Relaxed structures: Mo3Pt5

In Mo3Pt5, a fraction x of the Mo atoms was replaced by Ta. Every composition used one cell of 16 atoms with 6 of these sites, and the atoms and the lattice relaxed.

TaMo5Pt10 (Immm), relaxed in PBEsol:
{"group": "Immm", "cell": {"a": 7.718, "b": 7.762, "c": 8.07}, "sites": [["Mo", "2b", 0, 0.5, 0.5], ["Mo", "8n", 0.2445, 0.2522, 0.5], ["Pt", "2c", 0, 0, 0.5], ["Pt", "2d", 0, 0.5, 0], ["Pt", "8l", 0, 0.2527, 0.2467], ["Pt", "8m", 0.2495, 0.5, 0.2564], ["Ta", "2a", 0, 0, 0]]}

TaMo5Pt10 (Immm), relaxed in HSE06:
{"group": "Immm", "cell": {"a": 7.648, "b": 7.782, "c": 8.167}, "sites": [["Mo", "2b", 0, 0.5, 0.5], ["Mo", "8n", 0.2403, 0.2511, 0.5], ["Pt", "2c", 0, 0, 0.5], ["Pt", "2d", 0, 0.5, 0], ["Pt", "8l", 0, 0.2568, 0.2399], ["Pt", "8m", 0.2487, 0, 0.242], ["Ta", "2a", 0, 0, 0]]}

Ta2MoPt5 (Cmmm), relaxed in r2SCAN:
{"group": "Cmmm", "cell": {"a": 7.855, "b": 8.134, "c": 3.913}, "sites": [["Mo", "2a", 0, 0, 0], ["Pt", "2b", 0, 0.5, 0], ["Pt", "4e", 0.25, 0.25, 0], ["Pt", "4j", 0, 0.2449, 0.5], ["Ta", "4h", 0.2444, 0, 0.5]]}

Ta2MoPt5 (Cmmm), relaxed in PBEsol:
{"group": "Cmmm", "cell": {"a": 7.819, "b": 8.083, "c": 3.898}, "sites": [["Mo", "2a", 0, 0, 0], ["Pt", "2b", 0, 0.5, 0], ["Pt", "4e", 0.25, 0.25, 0], ["Pt", "4j", 0, 0.245, 0.5], ["Ta", "4h", 0.2446, 0, 0.5]]}

Ta2MoPt5 (Cmmm), relaxed in HSE06:
{"group": "Cmmm", "cell": {"a": 7.82, "b": 8.136, "c": 3.896}, "sites": [["Mo", "2a", 0, 0, 0], ["Pt", "2b", 0, 0.5, 0], ["Pt", "4e", 0.25, 0.25, 0], ["Pt", "4j", 0, 0.2463, 0.5], ["Ta", "4h", 0.2424, 0, 0.5]]}

Ta5MoPt10 (Immm), relaxed in PBEsol:
{"group": "Immm", "cell": {"a": 7.841, "b": 7.874, "c": 8.062}, "sites": [["Mo", "2b", 0, 0.5, 0.5], ["Pt", "2c", 0, 0, 0.5], ["Pt", "2d", 0, 0.5, 0], ["Pt", "8l", 0, 0.2524, 0.2457], ["Pt", "8m", 0.2496, 0.5, 0.2566], ["Ta", "2a", 0, 0, 0], ["Ta", "8n", 0.243, 0.2495, 0.5]]}

Ta5MoPt10 (Immm), relaxed in HSE06:
{"group": "Immm", "cell": {"a": 7.828, "b": 7.925, "c": 8.088}, "sites": [["Mo", "2b", 0, 0.5, 0.5], ["Pt", "2c", 0, 0, 0.5], ["Pt", "2d", 0, 0.5, 0], ["Pt", "8l", 0, 0.2529, 0.2435], ["Pt", "8m", 0.25, 0.5, 0.2559], ["Ta", "2a", 0, 0, 0], ["Ta", "8n", 0.2404, 0.2492, 0.5]]}

Ta3Pt5 (Cmmm), relaxed in r2SCAN:
{"group": "Cmmm", "cell": {"a": 8.013, "b": 8.11, "c": 3.926}, "sites": [["Pt", "2b", 0, 0.5, 0], ["Pt", "4e", 0.25, 0.25, 0], ["Pt", "4j", 0, 0.2437, 0.5], ["Ta", "2a", 0, 0, 0], ["Ta", "4h", 0.2436, 0.5, 0.5]]}

Ta3Pt5 (Cmmm), relaxed in HSE06:
{"group": "Cmmm", "cell": {"a": 8.044, "b": 8.089, "c": 3.9}, "sites": [["Pt", "2b", 0, 0.5, 0], ["Pt", "4e", 0.25, 0.25, 0], ["Pt", "4j", 0, 0.2454, 0.5], ["Ta", "2a", 0, 0, 0], ["Ta", "4h", 0.242, 0.5, 0.5]]}
